Relaxed structures: SnAu2F8

In a sheet of SnAu2F8, one Au atom in 6 was replaced by Mn or Hg. All runs used one cell of 33 atoms, in which the atoms and the in-plane lattice relaxed.

A sheet of SnAu2F8, relaxed in r2SCAN:
33
Lattice="6.8876 -7.5438 0 7.8499 7.3369 0 0 0 16.317" pbc="T T F"
F 10.886 -0.153 6.591
F 5.973 -0.084 6.591
F 1.061 -0.015 6.591
F 10.196 -3.479 6.899
F 5.284 -3.41 6.899
F 8.221 3.996 6.899
F 5.745 -6.111 7.325
F 8.682 1.295 7.325
F 3.77 1.364 7.325
F 3.605 -1.468 7.394
F 8.517 -1.537 7.394
F 6.542 5.938 7.394
Au 4.27 -4.677 7.888
Au 9.183 -4.746 7.888
Au 7.208 2.728 7.888
Sn 4.912 -0.069 8.159
Sn 9.825 -0.138 8.159
Sn 0 0 8.159
Au 2.617 -2.866 8.429
Au 7.53 -2.935 8.429
Au 5.555 4.539 8.429
F 8.195 -6.145 8.923
F 6.22 1.33 8.923
F 11.133 1.261 8.923
F 10.968 -1.571 8.992
F 6.055 -1.502 8.992
F 8.993 5.904 8.992
F 6.516 -4.203 9.418
F 9.453 3.203 9.418
F 4.541 3.272 9.418
F 13.677 -0.191 9.726
F 3.852 -0.054 9.726
F 8.764 -0.122 9.726

A sheet of SnAu2F8, relaxed in PBEsol:
33
Lattice="6.8814 -7.5401 0 7.8827 7.3697 0 0 0 16.317" pbc="T T F"
F 5.951 -0.077 6.564
F 10.872 -0.134 6.564
F 1.029 -0.02 6.564
F 10.2 -3.474 6.897
F 5.279 -3.417 6.897
F 8.24 4.009 6.897
F 5.71 -6.119 7.311
F 8.671 1.307 7.311
F 3.75 1.364 7.311
F 3.603 -1.472 7.394
F 8.525 -1.529 7.394
F 6.565 5.955 7.394
Au 9.185 -4.736 7.888
Au 7.225 2.748 7.888
Au 12.146 2.691 7.888
Sn 4.921 -0.057 8.159
Sn 9.843 -0.114 8.159
Sn 0 0 8.159
Au 2.618 -2.861 8.429
Au 7.539 -2.918 8.429
Au 5.579 4.565 8.429
F 8.199 -6.125 8.923
F 11.161 1.301 8.923
F 6.239 1.358 8.923
F 6.093 -1.478 9.006
F 11.014 -1.535 9.006
F 9.054 5.949 9.006
F 6.524 -4.18 9.42
F 9.486 3.247 9.42
F 4.564 3.304 9.42
F 13.735 -0.15 9.753
F 8.813 -0.094 9.753
F 3.892 -0.037 9.753

Hg substituting for Au in a sheet of SnAu2F8, 1 in 6, spin-polarized, relaxed in r2SCAN:
33
Lattice="7.0005 -7.7524 0 7.6822 7.2764 0 0 0 16.317" pbc="T T F"
F 10.89 -0.003 6.514
F 1.061 0.122 6.622
F 6.065 -0.199 6.735
F 10.144 -3.804 6.825
F 8.126 3.873 6.857
F 5.481 -3.557 7.088
F 8.566 -1.622 7.127
F 3.81 1.251 7.245
F 6.448 5.859 7.247
F 3.673 -1.616 7.376
F 8.602 1.221 7.429
F 5.847 -6.3 7.549
Au 9.223 -5.108 7.9
Au 7.097 2.665 7.901
Au 4.392 -4.808 8.042
Sn 9.79 -0.272 8.032
Sn 4.868 -0.134 8.215
Sn 7.694 7.211 8.192
Au 5.423 4.499 8.298
Hg 7.578 -2.942 8.412
Au 2.698 -2.983 8.453
F 10.965 -1.752 8.719
F 8.864 5.723 8.887
F 11.006 1.08 9.012
F 6.108 1.33 9.008
F 8.242 -6.457 9.063
F 5.903 -1.523 9.151
F 4.372 3.287 9.324
F 9.361 3.064 9.481
F 6.688 -4.284 9.572
F 8.696 -0.613 9.563
F 13.595 -0.775 9.721
F 3.649 -0.047 9.669

Hg substituting for Au in a sheet of SnAu2F8, 1 in 6, spin-polarized, relaxed in PBEsol:
33
Lattice="6.996 -7.7347 0 7.7346 7.3117 0 0 0 16.317" pbc="T T F"
F 10.859 -0.016 6.503
F 1.027 0.114 6.58
F 6.029 -0.138 6.654
F 10.175 -3.766 6.807
F 8.167 3.897 6.867
F 5.484 -3.571 7.074
F 8.552 -1.625 7.203
F 3.766 1.245 7.232
F 6.495 5.881 7.265
F 3.696 -1.627 7.358
F 8.592 1.23 7.418
F 5.812 -6.298 7.517
Au 9.242 -5.049 7.882
Au 7.128 2.693 7.903
Au 4.382 -4.807 8.029
Sn 9.804 -0.247 8.066
Sn 4.893 -0.117 8.187
Sn 7.76 7.258 8.186
Au 5.465 4.534 8.309
Au 2.707 -2.969 8.441
Hg 7.57 -2.999 8.434
F 11.026 -1.705 8.768
F 8.969 5.794 8.9
F 8.268 -6.394 9.032
F 11.047 1.139 9.008
F 6.127 1.366 8.995
F 6.005 -1.481 9.104
F 4.403 3.323 9.322
F 9.412 3.128 9.474
F 6.621 -4.283 9.614
F 8.778 -0.526 9.652
F 3.727 -0.067 9.691
F 13.704 -0.687 9.755
